Relaxed structures: Sc4Ga2O

In Sc4Ga2O, every Ga atom was replaced by Al or Fe. Each began in the structure of Sc4Ga2O, and the atoms and the lattice relaxed within its symmetry.

Sc4Ga2O (I4/mmm), relaxed in r2SCAN (VASP):
{"group": "I4/mmm", "cell": {"a": 4.215, "c": 14.639}, "sites": [["Ga", "4e", 0, 0, 0.3625], ["O", "2a", 0, 0, 0], ["Sc", "4c", 0, 0.5, 0], ["Sc", "4e", 0, 0, 0.1687]]}

Sc4Ga2O (I4/mmm), relaxed in PBEsol (VASP):
{"group": "I4/mmm", "cell": {"a": 4.182, "c": 14.447}, "sites": [["Ga", "4e", 0, 0, 0.3627], ["O", "2a", 0, 0, 0], ["Sc", "4c", 0, 0.5, 0], ["Sc", "4e", 0, 0, 0.1682]]}

Sc4Al2O (I4/mmm), relaxed in PBEsol (VASP):
{"group": "I4/mmm", "cell": {"a": 4.234, "c": 14.784}, "sites": [["Al", "4e", 0, 0, 0.3613], ["O", "2a", 0, 0, 0], ["Sc", "4c", 0, 0.5, 0], ["Sc", "4e", 0, 0, 0.1616]]}

Sc4Fe2O (I4/mmm), spin-polarized, unstable to distortion according to a learned potential, relaxed in PBEsol (VASP):
{"group": "I4/mmm", "cell": {"a": 4.12, "c": 13.549}, "sites": [["Fe", "4e", 0, 0, 0.3656], ["O", "2a", 0, 0, 0], ["Sc", "4c", 0, 0.5, 0], ["Sc", "4e", 0, 0, 0.1784]]}

Sc4Fe2O (I4/mmm), held on the lattice of Sc4Ga2O, spin-polarized, relaxed in r2SCAN (VASP):
{"group": "I4/mmm", "cell": {"a": 4.215, "c": 14.64}, "sites": [["Fe", "4e", 0, 0, 0.3622], ["O", "2a", 0, 0, 0], ["Sc", "4c", 0, 0.5, 0], ["Sc", "4e", 0, 0, 0.1665]]}

Sc4Fe2O (I4/mmm), held on the lattice of Sc4Ga2O, spin-polarized, relaxed in PBEsol (VASP):
{"group": "I4/mmm", "cell": {"a": 4.182, "c": 14.447}, "sites": [["Fe", "4e", 0, 0, 0.3634], ["O", "2a", 0, 0, 0], ["Sc", "4c", 0, 0.5, 0], ["Sc", "4e", 0, 0, 0.1719]]}
